Relaxed structures: TiAl3

One point defect at a time was put into TiAl3: Al vacancy (site 2 of 2); Ti vacancy; H interstitial. The perfect cell has 36 atoms. Its lattice was held, and the atoms relaxed.

A neutral Al vacancy (site 2 of 2) in TiAl3 (I4/mmm), 36-atom cell, relaxed in r2SCAN (VASP):
{"group": "I-4m2", "cell": {"a": 11.473, "c": 8.553}, "sites": [["Al", "2a", 0, 0, 0], ["Al", "2c", 0, 0.5, 0.25], ["Al", "8g", 0.1645, 0.1645, 0.5], ["Al", "8g", 0.1676, 0.1676, 0], ["Al", "8h", 0.1669, 0.3331, 0.75], ["Al", "8i", 0, 0.1665, 0.2537], ["Al", "8i", 0, 0.3319, 0.5013], ["Al", "8i", 0, 0.3343, 0.0008], ["Ti", "2d", 0, 0.5, 0.75], ["Ti", "8h", 0.1665, 0.3335, 0.25], ["Ti", "8i", 0, 0.1668, 0.7496]]}

A neutral Al vacancy (site 2 of 2) in TiAl3 (I4/mmm), 36-atom cell, relaxed in PBEsol (GPAW):
{"group": "I-4m2", "cell": {"a": 11.462, "c": 8.552}, "sites": [["Al", "2a", 0, 0, 0], ["Al", "2c", 0, 0.5, 0.25], ["Al", "8g", 0.1624, 0.1624, 0.5], ["Al", "8g", 0.1682, 0.1682, 0], ["Al", "8h", 0.1669, 0.3331, 0.75], ["Al", "8i", 0, 0.1655, 0.2538], ["Al", "8i", 0, 0.332, 0.5012], ["Al", "8i", 0, 0.334, 0.0011], ["Ti", "2d", 0, 0.5, 0.75], ["Ti", "8h", 0.1666, 0.3334, 0.25], ["Ti", "8i", 0, 0.1677, 0.751]]}

A neutral Ti vacancy in TiAl3 (I4/mmm), 36-atom cell, relaxed in r2SCAN (VASP):
{"group": "I4/mmm", "cell": {"a": 11.473, "c": 8.553}, "sites": [["Al", "2b", 0, 0, 0.5], ["Al", "4d", 0, 0.5, 0.25], ["Al", "8h", 0.1577, 0.1577, 0], ["Al", "8j", 0, 0.3342, 0.5], ["Al", "16k", 0.1671, 0.3329, 0.25], ["Al", "16n", 0, 0.17, 0.2523], ["Ti", "8h", 0.1671, 0.1671, 0.5], ["Ti", "8i", 0, 0.3331, 0]]}

A neutral Ti vacancy in TiAl3 (I4/mmm), 36-atom cell, relaxed in PBEsol (GPAW):
{"group": "I4/mmm", "cell": {"a": 11.462, "c": 8.552}, "sites": [["Al", "2b", 0, 0, 0.5], ["Al", "4d", 0, 0.5, 0.25], ["Al", "8h", 0.1573, 0.1573, 0], ["Al", "8j", 0, 0.3342, 0.5], ["Al", "16k", 0.1672, 0.3328, 0.25], ["Al", "16n", 0, 0.1698, 0.2527], ["Ti", "8h", 0.1672, 0.1672, 0.5], ["Ti", "8i", 0, 0.3333, 0]]}

A neutral H interstitial in TiAl3 (I4/mmm), 36-atom cell, relaxed in r2SCAN (VASP):
{"group": "I4mm", "cell": {"a": 11.473, "c": 8.553}, "sites": [["Al", "2a", 0, 0, 0.1742], ["Al", "4b", 0, 0.5, 0.418], ["Al", "8c", 0.167, 0.167, 0.6672], ["Al", "8d", 0, 0.1671, 0.4174], ["Al", "8d", 0, 0.1718, 0.9193], ["Al", "8d", 0, 0.3342, 0.1688], ["Al", "16e", 0.166, 0.3323, 0.417], ["H", "2a", 0, 0, 0.8771], ["Ti", "2a", 0, 0, 0.6681], ["Ti", "8c", 0.1663, 0.1663, 0.166], ["Ti", "8d", 0, 0.3327, 0.6678]]}

A neutral H interstitial in TiAl3 (I4/mmm), 36-atom cell, relaxed in PBEsol (GPAW):
{"group": "I4mm", "cell": {"a": 11.462, "c": 8.552}, "sites": [["Al", "2a", 0, 0, 0.1727], ["Al", "4b", 0, 0.5, 0.4181], ["Al", "8c", 0.167, 0.167, 0.6673], ["Al", "8d", 0, 0.1669, 0.4172], ["Al", "8d", 0, 0.1721, 0.9194], ["Al", "8d", 0, 0.3343, 0.169], ["Al", "16e", 0.1659, 0.3323, 0.417], ["H", "2a", 0, 0, 0.8769], ["Ti", "2a", 0, 0, 0.6678], ["Ti", "8c", 0.1664, 0.1664, 0.166], ["Ti", "8d", 0, 0.3326, 0.6678]]}
